Relaxed structures: TiO2

Biaxial strain was applied to TiO2 in the (100) plane. Positive strain is tensile. The atoms and the rest of the lattice relaxed, so that the only stress is the imposed one.

TiO2 (P42/mnm), -0.75% biaxial strain in the (100) plane, relaxed in PBE:
{"group": "Pnnm", "cell": {"a": 4.609, "b": 4.686, "c": 2.942}, "sites": [["O", "4g", 0.1986, 0.8083, 0.5], ["Ti", "2a", 0, 0, 0]]}

TiO2 (P42/mnm), +0.75% biaxial strain in the (100) plane, relaxed in PBE:
{"group": "Pnnm", "cell": {"a": 4.601, "b": 4.678, "c": 2.986}, "sites": [["O", "4g", 0.1976, 0.8082, 0.5], ["Ti", "2a", 0, 0, 0]]}

TiO2 (P42/mnm), +1.5% biaxial strain in the (100) plane, other dimensions held, relaxed in PBE:
{"group": "Pnnm", "cell": {"a": 4.643, "b": 4.713, "c": 3.008}, "sites": [["O", "4g", 0.1957, 0.8085, 0.5], ["Ti", "2a", 0, 0, 0]]}
